Relaxed structures: Zn7SeTe6

One point defect at a time was put into Zn7SeTe6: Te vacancy (site 1 of 6); Te vacancy (site 5 of 6); Se-on-Te antisite (site 5 of 6). The perfect cell has 42 atoms. Its lattice was held, and the atoms relaxed.

Zn7SeTe6 (R3m), relaxed in PBEsol:
{"group": "R3m", "cell": {"a": 4.25, "c": 72.763}, "sites": [["Se", "3a", 0, 0, 0.8216], ["Te", "3a", 0, 0, 0.109], ["Te", "3a", 0, 0, 0.2488], ["Te", "3a", 0, 0, 0.3939], ["Te", "3a", 0, 0, 0.5338], ["Te", "3a", 0, 0, 0.6789], ["Te", "3a", 0, 0, 0.9638], ["Zn", "3a", 0, 0, 0.073], ["Zn", "3a", 0, 0, 0.2128], ["Zn", "3a", 0, 0, 0.3579], ["Zn", "3a", 0, 0, 0.4976], ["Zn", "3a", 0, 0, 0.6429], ["Zn", "3a", 0, 0, 0.788], ["Zn", "3a", 0, 0, 0.9278]]}

A neutral Te vacancy (site 1 of 6) in Zn7SeTe6 (R3m), 42-atom cell, relaxed in PBEsol:
41
Lattice="6.3749 -3.6805 0 6.3749 3.6805 0 -2.125 1.2268 24.2545" pbc="T T T"
Te 8.592 -2.304 0.573
Te 6.552 1.229 0.582
Te 4.385 -2.379 0.902
Zn 2.181 -1.095 1.572
Zn 4.39 2.432 1.574
Zn 6.571 -1.12 1.742
Te 2.185 -1.168 4.249
Te 4.333 2.469 4.251
Te 6.454 -1.188 4.357
Zn 0.061 0.014 5.24
Zn 4.299 0.037 5.238
Zn 8.595 0.052 5.209
Te 4.256 -0.001 7.885
Te 8.518 0.006 7.868
Te 6.381 3.673 7.888
Zn 2.127 1.228 8.816
Zn 6.381 1.216 8.832
Zn 10.629 1.223 8.83
Se 2.085 1.196 11.285
Se 6.329 1.19 11.305
Se 10.584 1.199 11.294
Zn 6.334 -1.274 12.03
Zn 4.194 2.427 12.026
Zn 8.449 2.418 12.019
Te 6.281 -1.34 14.694
Te 4.114 2.413 14.691
Te 8.412 2.394 14.682
Zn 4.182 -0.048 15.572
Zn 8.337 -0.041 15.657
Zn 6.266 3.544 15.659
Te 4.138 -0.074 18.21
Te 8.212 -0.05 18.319
Te 6.197 3.44 18.322
Zn 1.961 1.101 19.028
Zn 10.441 1.132 19.026
Zn 6.084 1.049 19.672
Te 4.432 -2.529 21.615
Te 2.152 1.409 21.617
Zn 6.157 -0.501 22.088
Zn 4.756 1.919 22.102
Zn 2.68 -0.914 22.639

A neutral Te vacancy (site 5 of 6) in Zn7SeTe6 (R3m), 42-atom cell, relaxed in PBEsol:
41
Lattice="6.3749 -3.6805 0 6.3749 3.6805 0 -2.125 1.2268 24.2545" pbc="T T T"
Te 2.001 1.16 1.011
Te 10.432 0.991 1.122
Te 6.071 1.186 1.121
Zn 6.196 -1.346 1.825
Zn 8.302 2.365 1.825
Zn 3.944 2.282 2.482
Te 2.293 -1.297 4.415
Te 6.391 -1.038 4.415
Zn 8.998 -0.535 4.903
Zn 4.027 0.717 4.898
Zn 0.542 0.319 5.438
Te 8.661 0.008 7.635
Te 4.331 0.147 7.632
Te 0.12 0.077 7.952
Zn 4.293 -2.326 8.635
Zn 6.498 1.212 8.636
Zn 2.306 1.338 8.789
Se 4.306 -2.385 11.125
Se 6.455 1.252 11.125
Se 2.202 1.277 11.225
Zn 2.186 -1.202 11.893
Zn 6.424 -1.176 11.891
Zn 4.33 2.508 11.875
Te 4.265 2.472 14.544
Te 2.128 -1.223 14.557
Te 6.38 -1.217 14.554
Zn 0.004 0.009 15.496
Zn 4.25 0.011 15.482
Zn 8.502 0.002 15.5
Te 4.196 -0.026 18.134
Te 6.32 3.658 18.143
Te 8.439 -0.032 18.158
Zn 2.071 1.185 19.095
Zn 6.306 1.207 19.09
Zn 10.562 1.199 19.081
Te 2.016 1.119 21.747
Te 6.223 1.193 21.743
Te 10.524 1.174 21.733
Zn 6.294 -1.268 22.627
Zn 8.377 2.322 22.714
Zn 4.072 2.42 22.713

A neutral Se-on-Te antisite (site 5 of 6) in Zn7SeTe6 (R3m), 42-atom cell, relaxed in PBEsol:
42
Lattice="6.3749 -3.6805 0 6.3749 3.6805 0 -2.125 1.2268 24.2545" pbc="T T T"
Te 2.145 1.238 0.937
Te 6.355 1.238 0.936
Te 10.625 1.204 0.937
Zn 2.125 -1.227 1.803
Zn 6.375 -1.227 1.803
Zn 4.25 2.453 1.937
Te 2.125 -1.227 4.419
Te 6.375 -1.227 4.419
Se 4.25 2.454 4.416
Zn 8.601 -0.058 5.249
Zn 4.25 0.116 5.249
Zn 6.275 3.622 5.249
Te 4.25 0.014 7.882
Te 8.512 -0.007 7.883
Te 6.363 3.673 7.882
Zn 4.25 -2.448 8.796
Zn 2.12 1.224 8.796
Zn 6.38 1.224 8.796
Se 4.25 -2.448 11.246
Se 2.121 1.224 11.246
Se 6.379 1.225 11.246
Zn 2.125 -1.227 11.94
Zn 6.375 -1.226 11.94
Zn 4.249 2.454 11.93
Te 6.376 -1.226 14.578
Te 4.249 2.454 14.571
Te 8.5 2.453 14.578
Zn 4.25 0.001 15.481
Zn 8.501 0 15.488
Zn 6.374 3.68 15.481
Te -0.001 0 18.109
Te 4.25 0.001 18.109
Te 8.5 0 18.117
Zn 4.252 -2.452 19.022
Zn 2.124 1.224 19.022
Zn 6.373 1.228 19.022
Te 4.259 -2.449 21.651
Te 2.125 1.217 21.651
Te 6.366 1.232 21.651
Zn 6.388 -1.219 22.563
Zn 8.5 2.438 22.563
Zn 4.237 2.461 22.562

A neutral Se-on-Te antisite (site 5 of 6) in Zn7SeTe6 (R3m), 42-atom cell, relaxed in r2SCAN:
42
Lattice="6.423 -3.7083 0 6.423 3.7083 0 -2.141 1.2361 24.4423" pbc="T T T"
Te 2.16 1.247 0.945
Te 6.404 1.247 0.945
Te 10.705 1.214 0.945
Zn 2.141 -1.236 1.818
Zn 6.423 -1.236 1.818
Zn 4.282 2.472 1.951
Se 4.282 2.472 4.45
Te 2.141 -1.236 4.453
Te 6.423 -1.236 4.453
Zn 8.666 -0.059 5.291
Zn 4.282 0.118 5.291
Zn 6.321 3.649 5.291
Te 4.282 0.015 7.945
Te 8.577 -0.007 7.946
Te 6.41 3.701 7.945
Zn 4.282 -2.467 8.864
Zn 2.137 1.233 8.864
Zn 6.428 1.234 8.864
Se 4.282 -2.467 11.329
Se 2.137 1.233 11.329
Se 6.427 1.234 11.329
Zn 2.141 -1.237 12.033
Zn 6.424 -1.236 12.033
Zn 4.282 2.472 12.025
Te 6.424 -1.236 14.69
Te 4.281 2.473 14.684
Te 8.564 2.471 14.69
Zn 4.282 0.001 15.6
Zn 8.565 -0.001 15.605
Zn 6.422 3.708 15.6
Te -0.001 0 18.249
Te 4.282 0.001 18.249
Te 8.564 0 18.256
Zn 4.284 -2.471 19.169
Zn 2.141 1.234 19.169
Zn 6.421 1.237 19.169
Te 4.29 -2.468 21.819
Te 2.141 1.227 21.819
Te 6.415 1.241 21.819
Zn 6.436 -1.229 22.737
Zn 4.27 2.479 22.737
Zn 8.564 2.458 22.737
